Hexagonal NdNiAuSi3 from first principles

This crystal was derived from NdCoAuSi3 (P-6m2; itself made from NdNi2Al3 by substitution) by replacing Co by Ni.

Method
We optimised the atoms and lattice with plane-wave PBE in VASP, keeping the symmetry. For comparison we relaxed it with the machine-learned potential MACE-MPA-0.

Computing times, on virtual CPUs of a shared server
Method | k-points | One run
PBE (VASP) | 9×9×10 | 2.4 min on 4 CPUs
MACE-MPA-0 | n/a | under 1 s on 1 CPU
One run is the wall time to compute the 6-atom cell from scratch, at fixed geometry with those k-points, plus any analysis of its bands, orbitals and charges, which differs between methods.

A machine-learned potential finds that this structure, once disturbed, distorts and gains at least 66 meV per atom. The density of states is a broadened average over interpolated bands, and can be 20% or more from the value at the Fermi level itself. PBE: Without U the 4f levels lie too near the Fermi level. Bulk NdNiAuSi3 was computed with parallel spins. At its relaxed geometry under PBE, one antiparallel start ends within 15 meV per magnetic atom, so the true order is left open.

Structure
data_NdNiAuSi3
_symmetry_space_group_name_H-M 'P-6m2'
_symmetry_Int_Tables_number 187
_cell_length_a 5.42
_cell_length_b 5.42
_cell_length_c 3.997
_cell_angle_alpha 90
_cell_angle_beta 90
_cell_angle_gamma 120
loop_
_atom_site_label
_atom_site_fract_x
_atom_site_fract_y
_atom_site_fract_z
Si1 0.0264 0.5132 0.5
Ni1 0.3333 0.6667 0
Nd1 0 0 0
Au1 0.6667 0.3333 0

Properties
Property | Method and value
Formation energy (eV/atom) | PBE gives −0.384, MACE-MPA-0 gives −0.398
Spin moment per atom (μB) | PBE gives 0.55
Volume per atom (Å³) | PBE gives 16.95, MACE-MPA-0 gives 17.10
Density of states at E_F (states/eV per atom) | PBE gives 0.97

It has no band gap in PBE, and the states at the Fermi level are mainly Nd f.

Stability
At 0 K, MACE-MPA-0 finds it unstable against strain.